Relaxed structures: Nb4CoP

In Nb4CoP, every Nb atom was replaced by Hf, Ta or W. Each began in the structure of Nb4CoP, and the atoms and the lattice relaxed within its symmetry.

Nb4CoP (P4/mcc), relaxed in optB88-vdW (VASP):
{"group": "P4/mcc", "cell": {"a": 6.155, "c": 5.029}, "sites": [["Co", "2a", 0, 0, 0.25], ["Nb", "8m", 0.1569, 0.3342, 0], ["P", "2c", 0.5, 0.5, 0.25]]}

Hf4CoP (P4/mcc), relaxed in PBEsol (GPAW):
{"group": "P4/mcc", "cell": {"a": 6.27, "c": 5.33}, "sites": [["Co", "2a", 0, 0, 0.25], ["Hf", "8m", 0.1594, 0.3306, 0], ["P", "2c", 0.5, 0.5, 0.25]]}

Hf4CoP (P4/mcc), relaxed in optB88-vdW (VASP):
{"group": "P4/mcc", "cell": {"a": 6.3, "c": 5.409}, "sites": [["Co", "2a", 0, 0, 0.25], ["Hf", "8m", 0.1584, 0.3298, 0], ["P", "2c", 0.5, 0.5, 0.25]]}

Ta4CoP (P4/mcc), relaxed in optB88-vdW (VASP):
{"group": "P4/mcc", "cell": {"a": 6.142, "c": 4.993}, "sites": [["Co", "2a", 0, 0, 0.25], ["P", "2c", 0.5, 0.5, 0.25], ["Ta", "8m", 0.1556, 0.3319, 0]]}

W4CoP (P4/mcc), relaxed in r2SCAN (VASP):
{"group": "P4/mcc", "cell": {"a": 5.841, "c": 4.898}, "sites": [["Co", "2a", 0, 0, 0.25], ["P", "2c", 0.5, 0.5, 0.25], ["W", "8m", 0.163, 0.3395, 0]]}

W4CoP (P4/mcc), relaxed in PBEsol (GPAW):
{"group": "P4/mcc", "cell": {"a": 5.827, "c": 4.876}, "sites": [["Co", "2a", 0, 0, 0.25], ["P", "2c", 0.5, 0.5, 0.25], ["W", "8m", 0.162, 0.3395, 0]]}

W4CoP (P4/mcc), relaxed in optB88-vdW (VASP):
{"group": "P4/mcc", "cell": {"a": 5.869, "c": 4.931}, "sites": [["Co", "2a", 0, 0, 0.25], ["P", "2c", 0.5, 0.5, 0.25], ["W", "8m", 0.1601, 0.3399, 0]]}

Hf4CoP (P4/mcc), held on the lattice of Nb4CoP, relaxed in r2SCAN (VASP):
{"group": "P4/mcc", "cell": {"a": 6.116, "c": 4.994}, "sites": [["Co", "2a", 0, 0, 0.25], ["Hf", "8m", 0.1568, 0.335, 0], ["P", "2c", 0.5, 0.5, 0.25]]}

Hf4CoP (P4/mcc), held on the lattice of Nb4CoP, relaxed in PBEsol (GPAW):
{"group": "P4/mcc", "cell": {"a": 6.067, "c": 4.962}, "sites": [["Co", "2a", 0, 0, 0.25], ["Hf", "8m", 0.1574, 0.3358, 0], ["P", "2c", 0.5, 0.5, 0.25]]}

Hf4CoP (P4/mcc), held on the lattice of Nb4CoP, relaxed in optB88-vdW (VASP):
{"group": "P4/mcc", "cell": {"a": 6.155, "c": 5.029}, "sites": [["Co", "2a", 0, 0, 0.25], ["Hf", "8m", 0.1564, 0.3349, 0], ["P", "2c", 0.5, 0.5, 0.25]]}
